Relaxed structures: HfZrSe2Te2

Sheets with different numbers of (100) layers were taken from layered HfZrSe2Te2, stacked as in the bulk. Indices refer to the conventional cell of the ordered crystal (Pm). On the hexagonal axes of the simpler crystal in which Zr and Hf aren't told apart, (100) is of the type {0001}. Each sheet stands free in vacuum, and its atoms and in-plane lattice relaxed.

A sheet of HfZrSe2Te2 (Pm), 1 layer, relaxed in PBE+D3(BJ) (VASP):
6
Lattice="6.6185 0 0 0 3.824 0 0 0 16.4108" pbc="T T F"
Te 4.42 0 6.505
Te 1.094 1.912 6.507
Hf 0.004 0 8.39
Zr 3.309 1.912 8.399
Se 2.179 0 9.899
Se 5.54 1.912 9.885

A sheet of HfZrSe2Te2 (Pm), 2 layers, relaxed in PBE+D3(BJ) (VASP):
12
Lattice="6.5985 0 0 0 3.8114 0 0 0 22.7695" pbc="T T F"
Te 4.404 0 6.489
Te 1.09 1.906 6.491
Hf 0.001 0 8.374
Zr 3.297 1.906 8.388
Se 2.17 0 9.894
Se 5.521 1.906 9.878
Te 4.403 0 12.874
Te 1.086 1.906 12.878
Hf 6.598 0 14.759
Zr 3.294 1.906 14.761
Se 2.169 0 16.274
Se 5.517 1.906 16.261
